Magnetic moments of Rb2MnFeF8 (P21/c)

The starting structure is that of RbMnF4 (P21/c), with the Mn on one of its sites replaced by Fe.

Method
VASP relaxed the atoms and the lattice in PBE+U, with PBE PAW potentials (F, Mn_pv, Fe_pv, Rb_sv), a 520 eV cutoff, Gaussian smearing of 0.05 eV, U = 3.9 eV on Mn d, U = 5.3 eV on Fe d and 4×3×3 k-points along the computed cell's own vectors. r2SCAN was run once at that geometry, with no U, from the same starting spins. The spins are collinear and spin–orbit coupling is left out, so no moment has an orbital part. An atom's moment is the part within a sphere round it, so the atoms' moments needn't add up to the cell's. In a test, such moments on V to Ni lay typically 0.2 to 0.4 μB from measured ordered moments. In a test, a search of spin orders like the one below ended with antiparallel spins for three in four known antiferromagnets, and with parallel ones for seven in eight ferromagnets.

Computing times, on virtual CPUs of a shared Intel Xeon server
Method | k-points | Work | Runs | Total CPU time
PBE+U (VASP) | 4×3×3 | 1 cell of 24 atoms, relaxed | 6 | 4.1 h
r2SCAN (VASP) | 4×3×3 | 1 cell of 24 atoms, fixed geometry | 1 | 1.8 h
A total includes any relaxation, mostly from another method's geometry, and further runs for band edges, spin states, other properties or references, whose cells and meshes can differ.

The PBE+U formation energy is against the pure elements, each relaxed by the same method but with no U on Mn or Fe. It includes the fitted corrections of Wang et al. (2021) that the Materials Project uses: −0.462 eV for each F, −1.668 eV for each Mn and −2.256 eV for each Fe. In a test on known compounds, such values lay typically 0.05 eV per atom from measured enthalpies, and over 0.18 in one case of ten. It doesn't show whether the crystal is stable against other compounds.

Structure
The crystal is monoclinic (P21/c). Its 24-atom cell in fractional coordinates:
a, b, c = 6.248, 7.87, 7.838 Å; α, β, γ = 90°, 90.73°, 90°
F 0.7128 0.9388 0.9486
F 0.7186 0.9501 0.5433
F 0.2814 0.4501 0.9567
F 0.2814 0.0499 0.4567
F 0.9098 0.2443 0.9976
F 0.0902 0.7443 0.5024
F 0.0902 0.7557 0.0024
F 0.9098 0.2557 0.4976
F 0.0733 0.0139 0.7504
F 0.9267 0.5139 0.7496
F 0.9267 0.9861 0.2496
F 0.0733 0.4861 0.2504
F 0.7128 0.5612 0.4486
F 0.2872 0.4388 0.5514
F 0.2872 0.0612 0.0514
F 0.7186 0.5499 0.0433
Mn 0 0 0.5
Mn 0 0.5 0
Fe 0 0 0
Fe 0 0.5 0.5
Rb 0.5122 0.2945 0.2592
Rb 0.4878 0.7945 0.2408
Rb 0.4878 0.7055 0.7408
Rb 0.5122 0.2055 0.7592

Spin moments in μB, in the same order of atoms:
PBE+U: 0.10 0.01 0.01 0.01 0.04 0.04 0.04 0.04 0.04 0.04 0.04 0.04 0.10 0.10 0.10 0.01 −3.81 −3.81 4.41 4.41 0.00 0.00 0.00 0.00
r2SCAN: 0.13 −0.01 −0.01 −0.01 0.05 0.05 0.05 0.05 0.05 0.05 0.05 0.05 0.13 0.13 0.13 −0.01 −3.70 −3.70 4.26 4.26 0.00 0.00 0.00 0.00

Results
Net spin moment of the 24-atom cell: PBE+U gives 2.00 μB, r2SCAN gives 1.99 μB
Formation energy: PBE+U gives −2.904 eV/atom
Volume: PBE+U gives 16.06 Å³ per atom

In PBE+U the state given has antiparallel spins that don't cancel, and a gap at the computed k-points. Its spins started with sizes of 5 μB on Mn and 5 μB on Fe. The crystal was first relaxed from a start with parallel spins, and two other patterns of signs were then tried at that geometry. The lower lay 27 meV per atom of Fe or Mn below the first state, so it was relaxed in its turn and is the one given. The first had parallel spins, with a net moment of 18.00 μB for this cell. An order that wasn't tried may lie lower. The relaxation kept the symmetry of the atoms and their starting spins. Any distortions of under 0.02 Å were then averaged out.